BaSrMgZnSi2 (Pm)

This crystal was modelled from BaSrMg2Si2 (P4mm) by making a 2 + 2 superlattice of Mg and Zn (100) planes.

Structure relaxed by r2SCAN in the program VASP. Also run on that structure: the hybrid HSE06 (VASP). Relaxed separately: PBEsol (VASP) and the machine-learned potential PET-OMAD-S.

Computing times, on virtual CPUs of a shared Intel Xeon server
Method | k-points | One run
r2SCAN (VASP) | 7×5×4 | 4.2 min on 12 CPUs
PBEsol (VASP) | 7×5×4 | 2.8 min on 4 CPUs
HSE06 (VASP) | 8×6×4 | 50 min on 16 CPUs
PET-OMAD-S | n/a | under 1 s on 1 CPU
One run is the wall time to compute the 12-atom cell from scratch, at fixed geometry with those k-points, plus any analysis of its bands, orbitals and charges, which differs between methods. HSE06 (VASP) takes its exact exchange from every second k-point along each axis.

Optical values are for the mean permittivity over polarisations, from direct transitions, broadened by 0.1 eV or more, and lack excitons, local fields and phonons. They have a k-mesh of their own (10×8×6), which can leave them a few per cent off. Free electrons have Gaussian fillings of 0.2 eV here, and an assumed damping of 0.1 eV. In tests on known metals, the reflectance of orange or red light was typically 5 points off, but up to 30 in coloured ones such as copper and gold. In tests on known crystals, the index and extinction at 193 nm were typically 0.1 off, and at times 0.6. HSE06 tends to make a metal's bands too wide and its moments too large, so a GGA is often nearer to measurement. The density of states is a broadened average over interpolated bands, and can be 20% or more from the value at the Fermi level itself. A review of the runs doubts the density of states from PBEsol (VASP), as the k-mesh, or the interpolation on it, may be too coarse.

The crystal is monoclinic (Pm). Its primitive cell in extended XYZ format, in Å:
12
Lattice="4.4989 0 0 0 7.626 -0.0044 0 -0.0052 9.024" pbc="T T T"
Zn 0 2.65 2.186
Zn 2.249 2.6 4.609
Mg 0 2.6 6.756
Mg 2.249 2.644 8.995
Si 0 4.225 9.016
Si 0 4.1 4.459
Si 2.249 1.242 2.326
Si 2.249 1.023 6.758
Sr 2.249 4.928 2.318
Sr 2.249 5.139 6.705
Ba 0 0.028 0.076
Ba 0 0.114 4.434

Property | Method and value
Formation energy (eV/atom) | r2SCAN gives −0.427, PBEsol gives −0.396, PET-OMAD-S gives −0.385
Volume per atom (Å³) | r2SCAN gives 25.80, PBEsol gives 24.90, PET-OMAD-S gives 24.86
Reflectance at 589 nm (%) | r2SCAN gives 50.3, PBEsol gives 55.9
Refractive index at 589 nm | r2SCAN gives 4.72, PBEsol gives 4.17
Extinction coefficient at 193 nm | r2SCAN gives 1.79, PBEsol gives 1.76
Bulk modulus (GPa) | PET-OMAD-S gives 40
Density of states within 0.4 eV of E_F (states/eV per atom) | r2SCAN gives 0.14, HSE06 gives 0.10, PBEsol gives 0.22

It has no band gap in r2SCAN. It has none in HSE06 either.

At 0 K, PET-OMAD-S finds no imaginary vibration in a supercell of 24 atoms.